Relaxed structures: TaMnB2

Biaxial strain was applied to TaMnB2 in the (010) plane. Positive strain is tensile. Indices refer to the conventional cell of the ordered crystal (Amm2). The atoms and the rest of the lattice relaxed, so that the only stress is the imposed one.

TaMnB2 (Amm2), -0.75% biaxial strain in the (010) plane, spin-polarized, relaxed in PBEsol (Quantum ESPRESSO):
{"group": "Amm2", "cell": {"a": 3.003, "b": 3.175, "c": 8.081}, "sites": [["B", "2a", 0, 0, 0.5647], ["B", "2b", 0.5, 0, 0.4452], ["Mn", "2b", 0.5, 0, 0.1397], ["Ta", "2a", 0, 0, 0.8504]]}

TaMnB2 (Amm2), +0.75% biaxial strain in the (010) plane, spin-polarized, relaxed in PBEsol (Quantum ESPRESSO):
{"group": "Amm2", "cell": {"a": 3.048, "b": 3.139, "c": 8.203}, "sites": [["B", "2a", 0, 0, 0.5647], ["B", "2b", 0.5, 0, 0.4466], ["Mn", "2b", 0.5, 0, 0.1388], ["Ta", "2a", 0, 0, 0.8499]]}

TaMnB2 (Amm2), +1.5% biaxial strain in the (010) plane, spin-polarized, relaxed in PBEsol (Quantum ESPRESSO):
{"group": "Amm2", "cell": {"a": 3.071, "b": 3.122, "c": 8.264}, "sites": [["B", "2a", 0, 0, 0.5647], ["B", "2b", 0.5, 0, 0.4473], ["Mn", "2b", 0.5, 0, 0.1383], ["Ta", "2a", 0, 0, 0.8497]]}

TaMnB2 (Amm2), +1.5% biaxial strain in the (010) plane, other dimensions held, spin-polarized, relaxed in PBEsol (Quantum ESPRESSO):
{"group": "Amm2", "cell": {"a": 3.071, "b": 3.157, "c": 8.264}, "sites": [["B", "2a", 0, 0, 0.5645], ["B", "2b", 0.5, 0, 0.4467], ["Mn", "2b", 0.5, 0, 0.1385], ["Ta", "2a", 0, 0, 0.8502]]}
